Relaxed structures: BeZnSi2P4

In BeZnSi2P4, a fraction x of the Zn atoms was replaced by Cd. Every composition used one cell of 16 atoms with 2 of these sites, and the atoms and the lattice relaxed.

Be2ZnCdSi4P8 (C2), relaxed in PBEsol (GPAW):
{"group": "C2", "cell": {"a": 7.461, "b": 10.606, "c": 7.41, "beta": 90.09}, "sites": [["Be", "4c", 0.2422, 0.2523, 0.2457], ["Cd", "2b", 0, 0.0072, 0.5], ["P", "4c", 0.0016, 0.628, 0.7501], ["P", "4c", 0.0129, 0.1386, 0.2347], ["P", "4c", 0.2428, 0.3634, 0.4938], ["P", "4c", 0.2458, 0.8726, 0.9947], ["Si", "2a", 0, 0.4911, 0], ["Si", "2b", 0, 0.4893, 0.5], ["Si", "4c", 0.2315, 0.2495, 0.7533], ["Zn", "2a", 0, 0.0035, 0]]}

BeCdSi2P4 (Ama2), relaxed in PBEsol (GPAW):
{"group": "Ama2", "cell": {"a": 7.404, "b": 7.577, "c": 10.81}, "sites": [["Be", "4b", 0.25, 0.2421, 0.7468], ["Cd", "4a", 0, 0, 0.9981], ["P", "4b", 0.25, 0.0132, 0.8544], ["P", "4b", 0.25, 0.4997, 0.8727], ["P", "8c", 0.0058, 0.2424, 0.6337], ["Si", "4a", 0, 0, 0.5105], ["Si", "4b", 0.25, 0.2689, 0.2501]]}
